Relaxed structures: Ba2SrTi3O9

Biaxial strain was applied to Ba2SrTi3O9 in the (001) plane. Positive strain is tensile. The atoms and the rest of the lattice relaxed, so that the only stress is the imposed one.

Ba2SrTi3O9 (P4mm), -2.4% biaxial strain in the (001) plane, relaxed in PBEsol (VASP):
{"group": "P4mm", "cell": {"a": 3.85, "c": 12.505}, "sites": [["Ba", "1b", 0.5, 0.5, 0.5268], ["Ba", "1b", 0.5, 0.5, 0.8666], ["O", "1a", 0, 0, 0.1867], ["O", "1a", 0, 0, 0.509], ["O", "1a", 0, 0, 0.8493], ["O", "2c", 0, 0.5, 0.0267], ["O", "2c", 0, 0.5, 0.3443], ["O", "2c", 0, 0.5, 0.686], ["Sr", "1b", 0.5, 0.5, 0.2004], ["Ti", "1a", 0, 0, 0.0425], ["Ti", "1a", 0, 0, 0.3617], ["Ti", "1a", 0, 0, 0.7031]]}

Ba2SrTi3O9 (P4mm), -1.2% biaxial strain in the (001) plane, relaxed in PBEsol (VASP):
{"group": "P4mm", "cell": {"a": 3.898, "c": 12.222}, "sites": [["Ba", "1b", 0.5, 0.5, 0.5251], ["Ba", "1b", 0.5, 0.5, 0.8641], ["O", "1a", 0, 0, 0.1874], ["O", "1a", 0, 0, 0.5128], ["O", "1a", 0, 0, 0.8516], ["O", "2c", 0, 0.5, 0.0274], ["O", "2c", 0, 0.5, 0.3461], ["O", "2c", 0, 0.5, 0.6872], ["Sr", "1b", 0.5, 0.5, 0.1975], ["Ti", "1a", 0, 0, 0.039], ["Ti", "1a", 0, 0, 0.3607], ["Ti", "1a", 0, 0, 0.7005]]}

Ba2SrTi3O9 (P4mm), +1.2% biaxial strain in the (001) plane, relaxed in PBEsol (VASP):
{"group": "P4mm", "cell": {"a": 3.992, "c": 11.869}, "sites": [["Ba", "1b", 0.5, 0.5, 0.5235], ["Ba", "1b", 0.5, 0.5, 0.8618], ["O", "1a", 0, 0, 0.1886], ["O", "1a", 0, 0, 0.5173], ["O", "1a", 0, 0, 0.8547], ["O", "2c", 0, 0.5, 0.0286], ["O", "2c", 0, 0.5, 0.3483], ["O", "2c", 0, 0.5, 0.6887], ["Sr", "1b", 0.5, 0.5, 0.1941], ["Ti", "1a", 0, 0, 0.034], ["Ti", "1a", 0, 0, 0.3583], ["Ti", "1a", 0, 0, 0.6965]]}

Ba2SrTi3O9 (P4mm), +2.4% biaxial strain in the (001) plane, relaxed in PBEsol (VASP):
{"group": "P4mm", "cell": {"a": 4.04, "c": 11.737}, "sites": [["Ba", "1b", 0.5, 0.5, 0.5229], ["Ba", "1b", 0.5, 0.5, 0.8609], ["O", "1a", 0, 0, 0.1892], ["O", "1a", 0, 0, 0.5193], ["O", "1a", 0, 0, 0.8561], ["O", "2c", 0, 0.5, 0.0292], ["O", "2c", 0, 0.5, 0.3492], ["O", "2c", 0, 0.5, 0.6894], ["Sr", "1b", 0.5, 0.5, 0.1929], ["Ti", "1a", 0, 0, 0.0318], ["Ti", "1a", 0, 0, 0.3569], ["Ti", "1a", 0, 0, 0.6946]]}

Ba2SrTi3O9 (P4mm), +2.4% biaxial strain in the (001) plane, other dimensions held, relaxed in PBEsol (VASP):
{"group": "P4mm", "cell": {"a": 4.04, "c": 12.025}, "sites": [["Ba", "1b", 0.5, 0.5, 0.5246], ["Ba", "1b", 0.5, 0.5, 0.863], ["O", "1a", 0, 0, 0.1874], ["O", "1a", 0, 0, 0.5144], ["O", "1a", 0, 0, 0.8523], ["O", "2c", 0, 0.5, 0.028], ["O", "2c", 0, 0.5, 0.3474], ["O", "2c", 0, 0.5, 0.6881], ["Sr", "1b", 0.5, 0.5, 0.1964], ["Ti", "1a", 0, 0, 0.0366], ["Ti", "1a", 0, 0, 0.3597], ["Ti", "1a", 0, 0, 0.6987]]}
